YCuAlGa (Cmc21)

YCuAlGa was derived from YNiGa2 (Cmcm) by replacing 50% of the Ga by Al in an ordered pattern, then replacing Ni by Cu.

How was it computed?
Structure relaxed by r2SCAN in our DFT code. Relaxed separately: the hybrid HSE06 (our DFT code), PBEsol (our DFT code) and the machine-learned potential PET-OMat-S.

Computing times, on virtual CPUs of a shared AMD EPYC server
Method | k-points | One run
r2SCAN (our DFT code) | 9×9×5 | 92 s on 1 CPU
PBEsol (our DFT code) | 9×9×5 | 58 s on 1 CPU
SCAN (VASP) | 9×9×5 | not given
MS-B86bl (VASP) | 9×9×5 | not given
HSE06 (our DFT code) | 7×7×4 | 89 s on 4 CPUs
PET-OMat-S | n/a | under 1 s on 1 CPU
One run is the wall time to compute the 8-atom cell from scratch, at fixed geometry with those k-points, plus any analysis of its bands, orbitals and charges, which differs between methods.

HSE06 tends to make a metal's bands too wide and its moments too large, so a GGA is often nearer to measurement. The density of states is a broadened average over interpolated bands, and can be 20% or more from the value at the Fermi level itself.

Where are the atoms?
The crystal is orthorhombic (Cmc21). Its primitive cell in extended XYZ format, in Å:
8
Lattice="2.1363 -5.0177 0 2.1363 5.0177 0 0 0 6.6184" pbc="T T T"
Cu 2.136 2.942 1.649
Cu 2.136 -2.942 4.958
Al 2.136 -1.332 0.371
Al 2.136 1.332 3.68
Ga 2.136 1.316 6.271
Ga 2.136 -1.316 2.962
Y 2.136 -4.199 1.637
Y 2.136 4.199 4.946

What does the calculation predict?
Property | r2SCAN | HSE06 | PBEsol | PET-OMat-S
Formation energy (eV/atom) | −0.528 | −0.534 | −0.514 | −0.487
Volume per atom (Å³) | 17.74 | 17.98 | 17.36 | 18.00
Bulk modulus (GPa) | 92 | 86 | 94 | 83
Density of states at E_F (states/eV per atom) | 0.39 | 0.34 | 0.41 | n/a
Shear modulus (GPa) | 55 | 57 | 56 | 49
Debye temperature from elasticity (K) | 391 | 398 | 391 | 370
Highest phonon at Γ (cm⁻¹) | n/a | 318 | 323 | 312

It has no band gap in r2SCAN. It has none in HSE06 either.

What is known of its stability?
At 0 K, PBEsol finds no imaginary vibration at the zone centre.